Computed properties of Ga6PNSb4 (C222)

Ga6PNSb4 was modelled from In3NSb2 (I-4m2; itself made from InSb by substitution) by replacing In by Ga, then replacing 50% of the N by P in an ordered pattern.

How was it computed?
The DFT code relaxed the cell in r2SCAN, with the DFT code's soft PAW datasets, plane waves to 500 eV, Gaussian smearing of 0.1 eV. A copy was also relaxed with PBEsol and the machine-learned potential MACE-MPA-0.

Computing times, on virtual CPUs of a shared Intel Xeon server
Method | k-points | One run
r2SCAN | 6×6×6 | 5.5 min on 2 CPUs
PBEsol | 6×6×6 | 3 min on 2 CPUs
r2SCAN+D4+SOC | 6×6×6 | 8.3 min on 4 CPUs
HSE06 | 6×6×6 | 2.7 min on 16 CPUs
MACE-MPA-0 | n/a | under 1 s on 1 CPU
One run is the wall time to compute the 12-atom cell from scratch, at fixed geometry with those k-points, plus any analysis of its bands, orbitals and charges, which differs between methods.

The formation energy's elemental references include orthorhombic P. The hardness isn't simulated, but is estimated as 0.151 times the shear modulus, by Teter's empirical rule. In tests on known covalent crystals, that was typically within 20% of the measured hardness, and at times 50% off. It leaves out the hardening of real samples by alloying, dopants and other defects.

Where are the atoms?
The crystal is orthorhombic, C222 (No. 21), with a = 5.762 Å, b = 17.167 Å, c = 5.763 Å. Its sites are P 2c (0, 1/2, 1/2); N 2a (0, 0, 0); Ga 8l (0.221, 0.0626, 0.216), 4k (1/4, 1/4, 0.731); Sb 4h (0, 0.1530, 1/2), 4g (0, 0.3401, 0).

What does the calculation predict?
Property | Method and value
Formation energy (eV/atom) | r2SCAN gives −0.108, PBEsol gives −0.032, MACE-MPA-0 gives −0.080
Volume per atom (Å³) | r2SCAN gives 23.75, PBEsol gives 23.51, MACE-MPA-0 gives 24.58
Bulk modulus (GPa) | PBEsol gives 65, MACE-MPA-0 gives 58
Vickers hardness estimate (GPa) | PBEsol gives 4.3, MACE-MPA-0 gives 3.6

It has no band gap in r2SCAN, and the states at the Fermi level are mainly Sb p and Ga p.

What is known of its stability?
At 0 K, r2SCAN finds no imaginary vibration at the zone centre. Its r2SCAN energy of mixing from Ga3NSb2 and Ga3PSb2 in the I-4m2 structure is −20 meV/atom.